Computed properties of VTiSSe3 (P3m1)

VTiSSe3 was derived from VPtSSe3 (P3m1; itself made from PtSe2 by substitution) by replacing Pt by Ti.

The geometry is from rev-vdW-DF2 (VASP, 500 eV cutoff) under symmetry constraints.

Computing times, on virtual CPUs of a shared server
Method | k-points | One run
rev-vdW-DF2 (VASP) | 12×12×4 | 3.4 min on 8 CPUs
One run is the wall time to compute the 6-atom cell from scratch, at fixed geometry with those k-points, plus any analysis of its bands, orbitals and charges, which differs between methods.

The density of states is a broadened average over interpolated bands, and can be 20% or more from the value at the Fermi level itself. The formation energy's elemental references include the S8 molecule. The spins were started parallel, and another order may lie lower.

data_VTiSSe3
_symmetry_space_group_name_H-M 'P3m1'
_symmetry_Int_Tables_number 156
_cell_length_a 3.405
_cell_length_b 3.405
_cell_length_c 11.92
_cell_angle_alpha 90
_cell_angle_beta 90
_cell_angle_gamma 120
loop_
_atom_site_label
_atom_site_fract_x
_atom_site_fract_y
_atom_site_fract_z
S1 0.3333 0.6667 0.1226
V1 0 0 0.0121
Se1 0.6667 0.3333 0.3612
Se2 0.6667 0.3333 0.8788
Se3 0.3333 0.6667 0.6296
Ti1 0 0 0.4956

Property | rev-vdW-DF2
Formation energy (eV/atom) | −0.991
Spin moment per atom (μB) | 0.16
Volume per atom (Å³) | 19.94
Density of states at E_F (states/eV per atom) | 0.43

It has no band gap in rev-vdW-DF2, and the states at the Fermi level are mainly V d and Ti d.